Crystal record: HgSbP (R3m)

HgSbP was built from HgAsP (Cm) by replacing As by Sb.

How was it computed?
PBEsol: plane-wave DFT (our DFT code), gave the structure
SevenNet-0: machine-learned potential, relaxed for itself
OFR2: meta-GGA DFT (VASP), relaxed for itself

Computing times, on virtual CPUs of a shared Intel Xeon server
Method | k-points | One run
PBEsol (our DFT code) | 12×12×12 | 70 s on 1 CPU
OFR2 (VASP) | 12×12×12 | not given
HSE06 (VASP) | 7×7×7 | not given
RPA@r2SCAN (VASP) | n/a | not given
SevenNet-0 | n/a | under 1 s on 1 CPU
One run is the wall time to compute the 3-atom cell from scratch, at fixed geometry with those k-points, plus any analysis of its bands, orbitals and charges, which differs between methods. The RPA's time for a cell covers about twenty starts of its program, on the primitive cell and several k-meshes, which count as one run.

The cell's proportions changed by 31% as it relaxed. The formation energy's elemental references include orthorhombic P. OFR2 is an orbital-free form of r2SCAN, made for metals, which takes the density's Laplacian in place of the kinetic energy density.

What does the calculation predict?
Property | PBEsol | SevenNet-0 | OFR2
Formation energy (eV/atom) | 0.134 | 0.068 | 0.121
Volume per atom (Å³) | 24.69 | 29.02 | 27.95
Bulk modulus (GPa) | 26 | 17 | n/a
Shear modulus (GPa) | 8 | 6 | n/a
Debye temperature from elasticity (K) | 116 | 101 | n/a
Highest TO phonon at Γ (cm⁻¹) | 288 | 296 | n/a

It has no band gap in PBEsol. r2SCAN in the program VASP has no result, as it relaxes the crystal to another structure. The hybrid HSE06 in our DFT code has no result, as it relaxes the crystal to another structure.

What is known of its stability?
At 0 K, PBEsol finds no imaginary vibration at the zone centre, though SevenNet-0 finds a vibration that is very soft or unstable. In PBEsol it is unstable against its elements. The RPA's numerical error is about 5 meV per atom in a crystal with a clear gap and 15 in one without, or at times three times that, so it doesn't resolve smaller differences. In RPA@r2SCAN (VASP), at the PBEsol geometry and so with some strain energy, this crystal's formation energy from the elements is 0.155 eV/atom.

Where are the atoms?
The crystal is trigonal (R3m). Its primitive cell in POSCAR format:
HgSbP
1.0
3.2485 -1.8756 -0.0199
3.2485 1.8756 -0.0199
-2.1285 0 6.0904
P Sb Hg
1 1 1
Direct
0.4656 0.4656 0.3696
0.2127 0.2127 0.6111
0.0134 0.0134 0.0133